Relaxed structures: Fe2BiSbO8

A uniaxial stress strained Fe2BiSbO8 along [100]. Positive strain is tensile. Indices refer to the conventional cell of the ordered crystal (Immm). The atoms and the rest of the lattice relaxed, so that the only stress is the imposed one.

Fe2BiSbO8 (Immm), +0.8% uniaxial strain along [100], spin-polarized, relaxed in HSE06 (doubtful: two programs disagree under PBEsol):
{"group": "Immm", "cell": {"a": 6.345, "b": 6.489, "c": 6.699}, "sites": [["Bi", "2b", 0, 0.5, 0.5], ["Fe", "4f", 0.2479, 0.5, 0], ["O", "4g", 0, 0.3045, 0], ["O", "4h", 0, 0.1879, 0.5], ["O", "8m", 0.2382, 0, 0.1959], ["Sb", "2a", 0, 0, 0]]}

Fe2BiSbO8 (Immm), +0.8% uniaxial strain along [100], spin-polarized, relaxed in PBEsol (doubtful: two programs disagree under PBEsol):
{"group": "Immm", "cell": {"a": 6.408, "b": 6.428, "c": 6.512}, "sites": [["Bi", "2a", 0, 0, 0], ["Fe", "4f", 0.2377, 0, 0.5], ["O", "4i", 0, 0, 0.332], ["O", "4j", 0, 0.5, 0.1844], ["O", "8n", 0.2294, 0.287, 0.5], ["Sb", "2b", 0, 0.5, 0.5]]}

Fe2BiSbO8 (Immm), +0.8% uniaxial strain along [100], spin-polarized, relaxed in r2SCAN (doubtful: two programs disagree under PBEsol):
{"group": "Immm", "cell": {"a": 6.38, "b": 6.51, "c": 6.693}, "sites": [["Bi", "2a", 0, 0, 0], ["Fe", "4f", 0.2479, 0, 0.5], ["O", "4g", 0, 0.3144, 0], ["O", "4h", 0, 0.1946, 0.5], ["O", "8m", 0.2369, 0.5, 0.3021], ["Sb", "2b", 0, 0.5, 0.5]]}

Fe2BiSbO8 (Immm), +0.8% uniaxial strain along [100], spin-polarized, relaxed in r2SCAN+rVV10:
{"group": "Immm", "cell": {"a": 6.376, "b": 6.491, "c": 6.662}, "sites": [["Bi", "2b", 0, 0.5, 0.5], ["Fe", "4f", 0.2478, 0.5, 0], ["O", "4g", 0, 0.3055, 0], ["O", "4h", 0, 0.1855, 0.5], ["O", "8m", 0.2369, 0, 0.1984], ["Sb", "2a", 0, 0, 0]]}

Fe2BiSbO8 (Immm), +1.6% uniaxial strain along [100], spin-polarized, relaxed in HSE06 (doubtful: two programs disagree under PBEsol):
{"group": "Immm", "cell": {"a": 6.395, "b": 6.476, "c": 6.673}, "sites": [["Bi", "2b", 0, 0.5, 0.5], ["Fe", "4f", 0.2478, 0.5, 0], ["O", "4g", 0, 0.3048, 0], ["O", "4h", 0, 0.1877, 0.5], ["O", "8m", 0.2381, 0, 0.1958], ["Sb", "2a", 0, 0, 0]]}

Fe2BiSbO8 (Immm), +1.6% uniaxial strain along [100], spin-polarized, relaxed in PBEsol (doubtful: two programs disagree under PBEsol):
{"group": "Immm", "cell": {"a": 6.404, "b": 6.459, "c": 6.505}, "sites": [["Bi", "2d", 0, 0.5, 0], ["Fe", "4h", 0, 0.263, 0.5], ["O", "4i", 0, 0, 0.3155], ["O", "4j", 0, 0.5, 0.3322], ["O", "8n", 0.2126, 0.2293, 0], ["Sb", "2a", 0, 0, 0]]}

Fe2BiSbO8 (Immm), +1.6% uniaxial strain along [100], spin-polarized, relaxed in r2SCAN (doubtful: two programs disagree under PBEsol):
{"group": "Immm", "cell": {"a": 6.43, "b": 6.497, "c": 6.667}, "sites": [["Bi", "2b", 0, 0.5, 0.5], ["Fe", "4f", 0.2478, 0.5, 0], ["O", "4g", 0, 0.3057, 0], ["O", "4h", 0, 0.1853, 0.5], ["O", "8m", 0.2368, 0, 0.1979], ["Sb", "2a", 0, 0, 0]]}

Fe2BiSbO8 (Immm), +1.6% uniaxial strain along [100], spin-polarized, relaxed in r2SCAN+rVV10:
{"group": "Immm", "cell": {"a": 6.426, "b": 6.478, "c": 6.637}, "sites": [["Bi", "2b", 0, 0.5, 0.5], ["Fe", "4f", 0.2477, 0.5, 0], ["O", "4g", 0, 0.3059, 0], ["O", "4h", 0, 0.1853, 0.5], ["O", "8m", 0.2368, 0, 0.1983], ["Sb", "2a", 0, 0, 0]]}

Fe2BiSbO8 (Immm), +2.4% uniaxial strain along [100], spin-polarized, relaxed in HSE06 (doubtful: two programs disagree under PBEsol):
{"group": "Immm", "cell": {"a": 6.446, "b": 6.463, "c": 6.647}, "sites": [["Bi", "2b", 0, 0.5, 0.5], ["Fe", "4f", 0.2476, 0.5, 0], ["O", "4g", 0, 0.3051, 0], ["O", "4h", 0, 0.1876, 0.5], ["O", "8m", 0.2379, 0, 0.1959], ["Sb", "2a", 0, 0, 0]]}

Fe2BiSbO8 (Immm), +2.4% uniaxial strain along [100], spin-polarized, relaxed in PBEsol (doubtful: two programs disagree under PBEsol):
{"group": "Immm", "cell": {"a": 6.38, "b": 6.497, "c": 6.51}, "sites": [["Bi", "2a", 0, 0, 0], ["Fe", "4j", 0, 0.5, 0.2361], ["O", "4g", 0, 0.3325, 0], ["O", "4h", 0, 0.3153, 0.5], ["O", "8m", 0.2123, 0, 0.2708], ["Sb", "2c", 0, 0, 0.5]]}

Fe2BiSbO8 (Immm), +2.4% uniaxial strain along [100], spin-polarized, relaxed in r2SCAN (doubtful: two programs disagree under PBEsol):
{"group": "Immm", "cell": {"a": 6.481, "b": 6.485, "c": 6.641}, "sites": [["Bi", "2b", 0, 0.5, 0.5], ["Fe", "4f", 0.2477, 0.5, 0], ["O", "4g", 0, 0.3061, 0], ["O", "4h", 0, 0.1851, 0.5], ["O", "8m", 0.2366, 0, 0.1979], ["Sb", "2a", 0, 0, 0]]}

Fe2BiSbO8 (Immm), +2.4% uniaxial strain along [100], spin-polarized, relaxed in r2SCAN+rVV10:
{"group": "Immm", "cell": {"a": 6.464, "b": 6.477, "c": 6.612}, "sites": [["Bi", "2d", 0, 0.5, 0], ["Fe", "4h", 0, 0.2523, 0.5], ["O", "4e", 0.1938, 0.5, 0.5], ["O", "4f", 0.185, 0, 0.5], ["O", "8l", 0, 0.2367, 0.1982], ["Sb", "2a", 0, 0, 0]]}

Fe2BiSbO8 (Immm), +2.4% uniaxial strain along [100], other dimensions held, spin-polarized, relaxed in HSE06 (doubtful: two programs disagree under PBEsol):
{"group": "Immm", "cell": {"a": 6.446, "b": 6.503, "c": 6.724}, "sites": [["Bi", "2b", 0, 0.5, 0.5], ["Fe", "4f", 0.2478, 0.5, 0], ["O", "4g", 0, 0.305, 0], ["O", "4h", 0, 0.1875, 0.5], ["O", "8m", 0.238, 0, 0.195], ["Sb", "2a", 0, 0, 0]]}

Fe2BiSbO8 (Immm), +2.4% uniaxial strain along [100], other dimensions held, spin-polarized, relaxed in PBEsol (doubtful: two programs disagree under PBEsol):
{"group": "Imm2", "cell": {"a": 6.456, "b": 6.521, "c": 6.51}, "sites": [["Bi", "2a", 0, 0, 0.5], ["Fe", "2b", 0, 0.5, 0.2642], ["Fe", "2b", 0, 0.5, 0.7356], ["O", "4c", 0.2126, 0, 0.7712], ["O", "4c", 0.2126, 0, 0.2288], ["O", "4d", 0, 0.315, 0], ["O", "4d", 0, 0.3327, 0.5], ["Sb", "2a", 0, 0, 0]]}

Fe2BiSbO8 (Immm), +2.4% uniaxial strain along [100], other dimensions held, spin-polarized, relaxed in r2SCAN (doubtful: two programs disagree under PBEsol):
{"group": "Immm", "cell": {"a": 6.481, "b": 6.524, "c": 6.719}, "sites": [["Bi", "2a", 0, 0, 0], ["Fe", "4f", 0.2479, 0, 0.5], ["O", "4g", 0, 0.315, 0], ["O", "4h", 0, 0.194, 0.5], ["O", "8m", 0.2366, 0.5, 0.3029], ["Sb", "2b", 0, 0.5, 0.5]]}

Fe2BiSbO8 (Immm), +2.4% uniaxial strain along [100], other dimensions held, spin-polarized, relaxed in r2SCAN+rVV10:
{"group": "Immm", "cell": {"a": 6.477, "b": 6.505, "c": 6.688}, "sites": [["Bi", "2b", 0, 0.5, 0.5], ["Fe", "4f", 0.2478, 0.5, 0], ["O", "4g", 0, 0.3061, 0], ["O", "4h", 0, 0.1849, 0.5], ["O", "8m", 0.2366, 0, 0.1975], ["Sb", "2a", 0, 0, 0]]}
